Relaxed structures: Mg3Al4

The amount of Zn in Mg3Al4 was varied, by putting it in place of one Al atom (next to 6 Al and 6 Mg) in cells of 56, 35 and 21 atoms. In each cell the atoms and the lattice relaxed.

Zn substituting for Al (next to 6 Al and 6 Mg) in Mg3Al4 (C2/m), 3.12% Zn, relaxed in LDA (doubtful: the cells may differ in a second way, such as a distortion that only some of them made, so their differences needn't come from the stated change):
56
Lattice="6.0583 -0.1631 -8.2355 6.0583 0.1631 8.2355 6.0583 -10.2816 0.737" pbc="T T T"
Mg 6.058 -0.169 -8.231
Al 10.595 -8.062 -6.569
Mg 4.531 -0.73 -5.59
Mg 7.586 -0.73 -5.59
Mg 9.094 -5.895 -5.202
Al 7.583 -3.493 -4.747
Al 12.117 -8.629 -4.358
Al 9.063 -8.61 -4.296
Al 6.058 -1.782 -3.195
Al 9.086 -1.793 -3.176
Al 10.632 -6.928 -2.79
Al 13.601 -6.928 -2.79
Al 7.519 -6.928 -2.672
Mg 6.058 -4.496 -2.357
Mg 9.091 -4.549 -2.318
Mg 12.117 -4.53 -2.291
Mg 7.574 -9.681 -1.89
Mg 10.608 -9.688 -1.944
Mg 13.625 -9.688 -1.944
Al 4.551 -2.405 -0.965
Al 7.566 -2.405 -0.965
Al 10.587 -2.395 -0.951
Al 9.151 -7.567 -0.559
Al 15.083 -7.567 -0.559
Al 12.117 -7.548 -0.552
Zn 6.058 -7.642 -0.514
Mg 3.045 -0.009 -0.002
Mg 6.058 -0.013 -0.012
Mg 9.072 -0.009 -0.002
Mg 4.552 -5.213 0.293
Mg 7.564 -5.213 0.293
Mg 10.603 -5.134 0.382
Mg 13.63 -5.134 0.382
Al 6.058 -2.788 1.291
Al 3.065 -2.75 1.295
Al 9.052 -2.75 1.295
Al 12.117 -2.715 1.292
Al 7.58 -7.899 1.667
Al 10.617 -7.895 1.717
Al 13.616 -7.895 1.717
Mg 4.552 -0.575 2.66
Mg 7.565 -0.575 2.66
Mg 6.058 -5.721 2.99
Mg 9.081 -5.732 3.033
Mg 12.117 -5.737 3.071
Al 4.556 -3.331 3.529
Al 7.561 -3.331 3.529
Al 10.592 -3.33 3.489
Al 9.111 -8.447 3.94
Al 12.117 -8.469 3.95
Al 6.058 -1.615 5.079
Al 9.089 -1.63 5.06
Al 10.656 -6.765 5.563
Mg 9.084 -4.386 5.917
Mg 10.601 -9.518 6.345
Al 7.588 -2.232 7.284

Zn substituting for Al (next to 6 Al and 6 Mg) in Mg3Al4 (C2/m), 5% Zn, relaxed in LDA (doubtful: the cells may differ in a second way, such as a distortion that only some of them made, so their differences needn't come from the stated change):
35
Lattice="-7.4488 5.153 -0.369 7.4488 5.153 -0.369 0 -0.1699 -8.3503" pbc="T T T"
Al 0 7.335 -7.762
Al -2.974 7.356 -7.738
Al 2.974 7.356 -7.738
Al -1.474 2.232 -7.41
Al 1.474 2.232 -7.41
Mg -5.96 4.401 -6.026
Mg -2.974 4.413 -6.029
Mg 0 4.409 -6.021
Mg 2.974 4.413 -6.029
Mg 5.96 4.401 -6.026
Al -4.503 6.821 -5.49
Al -1.481 6.814 -5.494
Al 1.481 6.814 -5.494
Al 4.503 6.821 -5.49
Al 0 1.658 -5.138
Al 0 8.538 -3.94
Al -4.471 3.361 -3.589
Al 4.471 3.361 -3.589
Al -1.448 3.362 -3.51
Al 1.448 3.362 -3.51
Mg -2.98 5.748 -3.098
Mg 2.98 5.748 -3.098
Mg -5.961 5.764 -3.055
Mg 0 5.791 -3.106
Mg 5.961 5.764 -3.055
Al -1.496 7.896 -1.698
Al 1.496 7.896 -1.698
Al -3.013 2.724 -1.327
Zn 0 2.68 -1.306
Al 3.013 2.724 -1.327
Mg 0 10.289 -0.738
Mg -4.464 5.141 -0.371
Mg -1.481 5.095 -0.428
Mg 1.481 5.095 -0.428
Mg 4.464 5.141 -0.371

Zn substituting for Al (next to 6 Al and 6 Mg) in Mg3Al4 (C2/m), 8.33% Zn, relaxed in LDA (doubtful: the cells may differ in a second way, such as a distortion that only some of them made, so their differences needn't come from the stated change):
21
Lattice="-4.545 5.1742 -0.4081 4.545 5.1742 -0.4081 0 -0.0893 -8.1516" pbc="T T T"
Al 0 7.402 -7.614
Al -1.489 2.292 -7.274
Al 1.489 2.292 -7.274
Mg -3.02 4.468 -5.937
Mg 0 4.51 -5.929
Mg 3.02 4.468 -5.937
Al -1.582 6.906 -5.43
Al 1.582 6.906 -5.43
Al 0 1.718 -5.053
Al 0 8.619 -3.925
Al -1.462 3.441 -3.42
Al 1.462 3.441 -3.42
Mg -3.036 5.829 -3.051
Mg 3.036 5.829 -3.051
Mg 0 5.86 -3.12
Al -1.474 7.92 -1.707
Al 1.474 7.92 -1.707
Zn 0 2.68 -1.293
Mg 0 10.323 -0.824
Mg -1.503 5.103 -0.473
Mg 1.503 5.103 -0.473
